Crystal record: Rb3Al2GaBi3H3 (R3)

Rb3Al2GaBi3H3 was built from RbGaBiH (P3m1) by replacing 66.7% of the Ga by Al in an ordered pattern.

Structure relaxed by r2SCAN in our DFT code. Relaxed separately: the hybrid HSE06 (our DFT code), PBEsol (our DFT code) and the machine-learned potential MACE-MPA-0.

Computing times, on virtual CPUs of a shared AMD EPYC server
Method | k-points | One run
r2SCAN (our DFT code) | 4×4×4 | 48 s on 1 CPU
PBEsol (our DFT code) | 4×4×4 | 26 s on 1 CPU
r2SCAN+D3(BJ) (GPAW) | 4×4×4 | not given
TASK (VASP) | 4×4×4 | not given
HSE06 (our DFT code) | 2×2×2 | 44 s on 1 CPU
MACE-MPA-0 | n/a | under 1 s on 1 CPU
One run is the wall time to compute the 12-atom cell from scratch, at fixed geometry with those k-points, plus any analysis of its bands, orbitals and charges, which differs between methods. Semilocal runs correct the energies, forces and stresses of HSE06 (our DFT code) for a coarse k-mesh, and a single run's time leaves them out.

Spin-orbit coupling is left out of the properties listed below, though the crystal holds Bi. The HSE06 k-mesh is coarse, which can put its gap about 0.1 eV off.

Trigonal, R3 (No. 146, hexagonal axes), with a = 7.837 Å, c = 19.017 Å
H 3a (0, 0, 0.7134), 3a (0, 0, 0.0467), 3a (0, 0, 0.3803)
Al 3a (0, 0, 0.8002), 3a (0, 0, 0.1334)
Ga 3a (0, 0, 0.4661)
Rb 9b (0.3326, 0.3328, 0.3307)
Bi 9b (0.0013, 0.3346, 0.1835)

Rb has 3 H at 2.77 to 2.78 Å.

At 0 K, r2SCAN finds no imaginary vibration at the zone centre.

Property | r2SCAN | HSE06 | PBEsol | MACE-MPA-0
Band gap (eV) | 0.64 | 0.88 | 0.32 | n/a
Formation energy (eV/atom) | −0.359 | −0.319 | −0.258 | −0.265
Volume per atom (Å³) | 28.10 | 28.29 | 27.34 | 28.67
Bulk modulus (GPa) | n/a | n/a | 24 | 21
Harmonic-mean electron mass (m_e) | 0.051 | 0.061 | 0.030 | n/a
Harmonic-mean hole mass (m_e) | 0.10 | 0.11 | 0.06 | n/a
Shear modulus (GPa) | n/a | n/a | 15 | 10
Debye temperature from elasticity (K) | n/a | n/a | 186 | 153

In r2SCAN the gap is direct in this ordered cell; the valence edge is mainly Bi p. TASK in the program VASP disagrees on the band gap, giving 1.27 eV.